Relaxed structures: Sc2Ni2Zn

The outermost plane of Ni on both faces of a (010) film of Sc2Ni2Zn was replaced by Co, Ir or Pt. The film has 15 atoms in its cell. They relaxed, at the in-plane lattice that an earlier step gave it.

A (010) film of Sc2Ni2Zn, about 8 Å thick (on the ordered crystal's own axes), relaxed in PBEsol:
15
Lattice="7.4039 0 0 0 4.056 0 0 0 20.4434" pbc="T T F"
Ni 0 0 6.702
Sc 1.55 2.028 7.636
Sc 5.854 2.028 7.636
Zn 3.702 0 7.755
Ni 0 0 8.893
Ni 3.702 2.028 9.042
Sc 2.186 0 10.222
Sc 5.218 0 10.222
Zn 0 2.028 10.222
Ni 3.702 2.028 11.401
Ni 0 0 11.55
Zn 3.702 0 12.688
Sc 1.55 2.028 12.807
Sc 5.854 2.028 12.807
Ni 0 0 13.741

A (010) film of Sc2Ni2Zn, about 8 Å thick (on the ordered crystal's own axes), relaxed in r2SCAN:
15
Lattice="7.4039 0 0 0 4.056 0 0 0 20.4434" pbc="T T F"
Ni 0 0 6.674
Sc 1.566 2.028 7.597
Sc 5.838 2.028 7.597
Zn 3.702 0 7.746
Ni 0 0 8.864
Ni 3.702 2.028 9.039
Sc 2.18 0 10.222
Sc 5.224 0 10.222
Zn 0 2.028 10.222
Ni 3.702 2.028 11.404
Ni 0 0 11.579
Zn 3.702 0 12.697
Sc 1.566 2.028 12.846
Sc 5.838 2.028 12.846
Ni 0 0 13.77

A (010) film of Sc2Ni2Zn, about 8 Å thick (on the ordered crystal's own axes), with Co for the outermost Ni, relaxed in PBEsol:
15
Lattice="7.4039 0 0 0 4.056 0 0 0 20.0376" pbc="T T F"
Co 0 0 6.563
Sc 1.53 2.028 7.376
Sc 5.874 2.028 7.376
Zn 3.702 0 7.54
Ni 0 0 8.709
Ni 3.702 2.028 8.824
Sc 2.179 0 10.019
Sc 5.225 0 10.019
Zn 0 2.028 10.019
Ni 3.702 2.028 11.214
Ni 0 0 11.328
Zn 3.702 0 12.498
Sc 1.53 2.028 12.662
Sc 5.874 2.028 12.662
Co 0 0 13.475

A (010) film of Sc2Ni2Zn, about 8 Å thick (on the ordered crystal's own axes), with Co for the outermost Ni, relaxed in r2SCAN:
15
Lattice="7.4039 0 0 0 4.056 0 0 0 20.0376" pbc="T T F"
Co 0 0 6.534
Sc 1.544 2.028 7.335
Sc 5.86 2.028 7.335
Zn 3.702 0 7.531
Ni 0 0 8.683
Ni 3.702 2.028 8.817
Sc 2.174 0 10.019
Sc 5.23 0 10.019
Zn 0 2.028 10.019
Ni 3.702 2.028 11.221
Ni 0 0 11.354
Zn 3.702 0 12.507
Sc 1.544 2.028 12.703
Sc 5.86 2.028 12.703
Co 0 0 13.504

A (010) film of Sc2Ni2Zn, about 8 Å thick (on the ordered crystal's own axes), with Ir for the outermost Ni, relaxed in PBEsol:
15
Lattice="7.4039 0 0 0 4.056 0 0 0 20.0376" pbc="T T F"
Ir 0 0 6.458
Sc 1.542 2.028 7.309
Sc 5.862 2.028 7.309
Zn 3.702 0 7.542
Ni 0 0 8.752
Ni 3.702 2.028 8.817
Sc 2.191 0 10.019
Sc 5.213 0 10.019
Zn 0 2.028 10.019
Ni 3.702 2.028 11.22
Ni 0 0 11.285
Zn 3.702 0 12.496
Sc 1.542 2.028 12.729
Sc 5.862 2.028 12.729
Ir 0 0 13.58

A (010) film of Sc2Ni2Zn, about 8 Å thick (on the ordered crystal's own axes), with Ir for the outermost Ni, relaxed in r2SCAN:
15
Lattice="7.4039 0 0 0 4.056 0 0 0 20.0376" pbc="T T F"
Ir 0 0 6.428
Sc 1.557 2.028 7.27
Sc 5.847 2.028 7.27
Zn 3.702 0 7.536
Ni 0 0 8.732
Ni 3.702 2.028 8.809
Sc 2.187 0 10.019
Sc 5.217 0 10.019
Zn 0 2.028 10.019
Ni 3.702 2.028 11.229
Ni 0 0 11.306
Zn 3.702 0 12.502
Sc 1.557 2.028 12.768
Sc 5.847 2.028 12.768
Ir 0 0 13.61

A (010) film of Sc2Ni2Zn, about 8 Å thick (on the ordered crystal's own axes), with Pt for the outermost Ni, spin-polarized, relaxed in PBEsol:
15
Lattice="7.4039 0 0 0 4.056 0 0 0 20.0376" pbc="T T F"
Pt 0 0 6.375
Sc 1.556 2.028 7.394
Sc 5.848 2.028 7.394
Zn 3.702 0 7.557
Ni 0 0 8.735
Ni 3.702 2.028 8.831
Sc 2.2 0 10.019
Sc 5.204 0 10.019
Zn 0 2.028 10.019
Ni 3.702 2.028 11.207
Ni 0 0 11.303
Zn 3.702 0 12.48
Sc 1.556 2.028 12.643
Sc 5.848 2.028 12.643
Pt 0 0 13.663

A (010) film of Sc2Ni2Zn, about 8 Å thick (on the ordered crystal's own axes), with Pt for the outermost Ni, spin-polarized, relaxed in r2SCAN (doubtful):
15
Lattice="7.4039 0 0 0 4.056 0 0 0 20.0376" pbc="T T F"
Pt 0 0 6.313
Sc 1.567 2.028 7.334
Sc 5.837 2.028 7.334
Zn 3.702 0 7.554
Ni 0 0 8.697
Ni 3.702 2.028 8.823
Sc 2.186 0 10.019
Sc 5.218 0 10.019
Zn 0 2.028 10.019
Ni 3.702 2.028 11.214
Ni 0 0 11.341
Zn 3.702 0 12.484
Sc 1.567 2.028 12.703
Sc 5.837 2.028 12.703
Pt 0 0 13.725
